Computed properties of Nb2VWC3 (R3m)

The starting structure is that of Nb4C3 (R-3m), with 1/4 of the Nb replaced by W and 1/4 of the Nb replaced by V in one ordered arrangement.

Method
The geometry is from r2SCAN (our DFT code, 500 eV cutoff) under symmetry constraints. Single-point runs followed with the hybrid HSE06 (our DFT code). Values from PBEsol (our DFT code) follow a separate relaxation.

Computing times, on virtual CPUs of a shared AMD EPYC server
Method | k-points | One run
r2SCAN (our DFT code) | 13×13×13 | 2.9 min on 1 CPU
r2SCAN (VASP) | 13×13×13 | not given
PBEsol (our DFT code) | 13×13×13 | 1.9 min on 1 CPU
r2SCAN+SOC (our DFT code) | 13×13×13 | 3.2 min on 2 CPUs
HSE06 (our DFT code) | 12×12×12 | 70 s on 16 CPUs
One run is the wall time to compute the 7-atom cell from scratch, at fixed geometry with those k-points, plus any analysis of its bands, orbitals and charges, which differs between methods.

The formation energy's elemental references include diamond-cubic C. HSE06 tends to make a metal's bands too wide and its moments too large, so a GGA is often nearer to measurement. The density of states is a broadened average over interpolated bands, and can be 20% or more from the value at the Fermi level itself.

Properties
Formation energy (eV/atom): r2SCAN gives −0.412, PBEsol gives −0.393
Volume per atom (Å³): r2SCAN gives 11.62, PBEsol gives 11.40
Density of states at E_F (states/eV per atom): r2SCAN gives 0.31, HSE06 gives 0.23, PBEsol gives 0.34
Highest phonon at Γ (cm⁻¹): PBEsol gives 694

It has no band gap in r2SCAN, and the states at the Fermi level are mainly V d and Nb d. It has none in HSE06 either.

Stability
At 0 K, PBEsol finds no imaginary vibration at the zone centre, though the machine-learned potential PET-MAD-S 1.6 finds it unstable, with imaginary vibration in a supercell of 28 atoms (down to 96i cm⁻¹).

Structure
The crystal is trigonal (R3m). Its primitive cell in extended XYZ format, in Å:
7
Lattice="1.5443 2.6748 0 1.5443 -2.6748 0 -1.5443 -0.8916 -9.8422" pbc="T T T"
C 1.544 -0.892 -2.564
C 0 0 -0.056
C 0 0 -7.155
V 1.544 -0.892 -6.204
Nb 0 -1.783 -8.484
Nb 0 0 -3.73
W 1.544 0.892 -1.333